Relaxed structures: Co3Si

Films of Co3Si with (001) faces were cut to different thicknesses. Each has the bulk's composition, and bare surfaces. The in-plane lattice was held at the bulk's, and all atoms relaxed.

The (001) surface of Co3Si (Cmcm), 3.6 Å film, spin-polarized, relaxed in r2SCAN:
8
Lattice="4.8078 -0.0042 0 -0.8086 4.7393 0 0 0 14.8207" pbc="T T F"
Si 2.765 1.721 6.425
Co 0.367 1.843 6.509
Co 2.244 4.065 6.509
Co -0.153 4.185 6.526
Co 4.152 0.55 8.294
Co 1.755 0.67 8.312
Co 3.633 2.892 8.312
Si 1.234 3.014 8.396

The (001) surface of Co3Si (Cmcm), 3.6 Å film, spin-polarized, relaxed in PBEsol:
8
Lattice="4.7984 -0.0002 0 -0.803 4.7308 0 0 0 14.8207" pbc="T T F"
Si 2.847 1.648 6.375
Co 0.451 1.891 6.562
Co 2.206 3.969 6.562
Co -0.156 4.185 6.633
Co 4.152 0.546 8.188
Co 1.789 0.761 8.258
Co 3.544 2.839 8.258
Si 1.148 3.083 8.446

The (001) surface of Co3Si (Cmcm), 5.5 Å film, spin-polarized, relaxed in r2SCAN:
12
Lattice="4.8078 -0.0042 0 -0.8086 4.7393 0 0 0 16.6414" pbc="T T F"
Si 2.76 1.725 6.404
Co 0.349 1.802 6.464
Co 2.281 4.089 6.464
Co -0.12 4.157 6.604
Co 4.217 0.495 8.321
Co 1.805 0.735 8.321
Co 3.577 2.832 8.321
Si 1.212 3.032 8.321
Co -0.12 4.157 10.037
Si 2.76 1.725 10.237
Co 0.349 1.802 10.178
Co 2.281 4.089 10.178

The (001) surface of Co3Si (Cmcm), 5.5 Å film, spin-polarized, relaxed in PBEsol:
12
Lattice="4.7984 -0.0002 0 -0.803 4.7308 0 0 0 16.6414" pbc="T T F"
Si 2.885 1.616 6.42
Co 0.462 1.89 6.548
Co 2.209 3.959 6.548
Co -0.215 4.234 6.569
Co 4.218 0.49 8.321
Co 1.799 0.761 8.321
Co 3.546 2.829 8.321
Si 1.093 3.129 8.321
Co 0.462 1.89 10.093
Co 2.209 3.959 10.093
Co -0.215 4.234 10.073
Si 2.885 1.616 10.221

The (001) surface of Co3Si (Cmcm), 7.3 Å film, spin-polarized, relaxed in r2SCAN:
16
Lattice="4.8078 -0.0042 0 -0.8086 4.7393 0 0 0 18.462" pbc="T T F"
Si 2.739 1.743 6.379
Co 0.332 1.828 6.453
Co 2.253 4.102 6.453
Co -0.143 4.177 6.573
Co 4.206 0.504 8.325
Co 1.783 0.745 8.298
Co 3.563 2.853 8.298
Si 1.162 3.075 8.286
Co -0.206 4.231 10.137
Si 2.837 1.66 10.176
Co 0.436 1.883 10.164
Co 2.216 3.99 10.164
Co 4.143 0.558 11.889
Co 1.746 0.633 12.009
Co 3.667 2.907 12.009
Si 1.261 2.992 12.083

The (001) surface of Co3Si (Cmcm), 7.3 Å film, spin-polarized, relaxed in PBEsol:
16
Lattice="4.7984 -0.0002 0 -0.803 4.7308 0 0 0 18.462" pbc="T T F"
Si 2.919 1.587 6.421
Co -0.233 4.25 6.538
Co 0.495 1.9 6.556
Co 2.205 3.925 6.556
Co 4.226 0.483 8.306
Co 1.791 0.771 8.313
Co 3.535 2.836 8.313
Si 1.061 3.157 8.34
Si 2.935 1.574 10.122
Co 0.461 1.895 10.149
Co 2.204 3.959 10.149
Co -0.231 4.248 10.156
Co 4.229 0.481 11.924
Co 1.79 0.805 11.906
Co 3.501 2.831 11.906
Si 1.076 3.144 12.041
